Monoclinic ZrBrCl from first principles

The starting structure is a calculated one from the Alexandria database (agm003602568).

How was it computed?
We optimised the atoms and lattice with plane-wave HSE06+D3 in VASP, keeping the symmetry. For comparison we relaxed it with r2SCAN+D3(BJ) (our DFT code), the machine-learned potential PET-OMat-S+D3(BJ) and r2SCAN+D3(BJ)-ATM (our DFT code).

Computing times, on virtual CPUs of a shared AMD EPYC server
Method | k-points | One run
HSE06+D3 (VASP) | 3×5×3 | not given
r2SCAN+D3(BJ) (our DFT code) | 4×7×4 | 31 s on 1 CPU
r2SCAN+D3(BJ)-ATM (our DFT code) | 4×7×4 | 19 s on 1 CPU
mBEEF (VASP) | 4×7×4 | not given
HSE03 (our DFT code) | 3×5×3 | 44 s on 1 CPU
PET-OMat-S+D3(BJ) | n/a | under 1 s on 1 CPU
One run is the wall time to compute the 6-atom cell from scratch, at fixed geometry with those k-points, plus any analysis of its bands, orbitals and charges, which differs between methods. Semilocal runs correct the energies, forces and stresses of HSE06+D3 (VASP) and HSE03 (our DFT code) for a coarse k-mesh, and a single run's time leaves them out.

The formation energy's elemental references include the Br2 molecule. HSE06+D3 (VASP): In tests on layered crystals, this functional mostly had a layer's own lattice within 1%, but put the layers 2 to 3% too far apart. The HSE06+D3 k-mesh is coarse, which can put its gap about 0.05 eV off.

What does the calculation predict?
Property | HSE06+D3 | r2SCAN+D3(BJ) | PET-OMat-S+D3(BJ) | r2SCAN+D3(BJ)-ATM
Band gap (eV) | 0.89 | 0.41 | n/a | 0.42
Formation energy (eV/atom) | n/a | −1.827 | −1.743 | −1.824
Volume per atom (Å³) | 24.34 | 23.92 | 23.09 | 24.17
Bulk modulus (GPa) | n/a | n/a | 36 | n/a
Harmonic-mean hole mass (m_e) | 0.92 | 0.90 | n/a | 0.91
Shear modulus (GPa) | n/a | n/a | 22 | n/a

In HSE06+D3 the gap is nearly direct.

What is known of its stability?
At 0 K, rVV10 in our DFT code finds no imaginary vibration at the zone centre.

Where are the atoms?
The crystal is monoclinic, P21/m (No. 11), with a = 6.349 Å, b = 3.379 Å, c = 6.814 Å, β = 92.4°. Its sites are Cl 2e (0.093, 1/4, 0.276); Br 2e (0.415, 1/4, 0.767); Zr 2e (0.194, 3/4, 0.006).